Tetragonal Ti2Nb2CN3 from first principles

The starting structure is that of TiN (Fm-3m), with 1/4 of the N replaced by C and 1/2 of the Ti replaced by Nb in one ordered arrangement.

We optimised the atoms and lattice with plane-wave r2SCAN in our DFT code, keeping the symmetry. For comparison we relaxed it with the hybrid HSE06 (our DFT code) and PBEsol (our DFT code).

Computing times, on virtual CPUs of a shared Intel Xeon server
Method | k-points | One run
r2SCAN (our DFT code) | 12×12×4 | 94 s on 1 CPU
r2SCAN (VASP) | 12×12×4 | not given
PBEsol (our DFT code) | 12×12×4 | 61 s on 1 CPU
OFR2 (VASP) | 12×12×4 | not given
r2SCAN+rVV10 (our DFT code) | 12×12×4 | 63 s on 1 CPU
HSE06 (our DFT code) | 10×10×3 | 2.3 min on 2 CPUs
HSEsol (our DFT code) | 10×10×3 | 2.5 min on 2 CPUs
One run is the wall time to compute the 8-atom cell from scratch, at fixed geometry with those k-points, plus any analysis of its bands, orbitals and charges, which differs between methods.

The formation energy's elemental references include diamond-cubic C. HSE06 tends to make a metal's bands too wide and its moments too large, so a GGA is often nearer to measurement. The density of states is a broadened average over interpolated bands, and can be 20% or more from the value at the Fermi level itself.

Formation energy (eV/atom): r2SCAN gives −1.399, HSE06 gives −1.325, PBEsol gives −1.385
Volume per atom (Å³): r2SCAN gives 10.30, HSE06 gives 10.10, PBEsol gives 10.09
Density of states at E_F (states/eV per atom): r2SCAN gives 0.41, HSE06 gives 0.32, PBEsol gives 0.41
Highest phonon at Γ (cm⁻¹): PBEsol gives 635

It has no band gap in r2SCAN, and the states at the Fermi level are mainly Ti d and Nb d. It has none in HSE06 or HSEsol either.

At 0 K, PBEsol finds no imaginary vibration at the zone centre, though the machine-learned potential PET-OMAD-S finds it unstable, with imaginary vibration in a supercell of 32 atoms (down to 107i cm⁻¹).

The crystal is tetragonal (P4mm). Its primitive cell in JSON:
{"lattice_angstrom": [[3.0804, 0.0, 0.0], [0.0, 3.0804, 0.0], [0.0, 0.0, 8.6848]], "species": ["C", "N", "N", "N", "Ti", "Ti", "Nb", "Nb"], "fractional": [[0.0, 0.0, 0.7438], [0.0, 0.0, 0.255], [0.5, 0.5, 0.4945], [0.5, 0.5, 0.0074], [0.5, 0.5, 0.2563], [0.0, 0.0, 0.4971], [0.0, 0.0, 0.9996], [0.5, 0.5, 0.7464]]}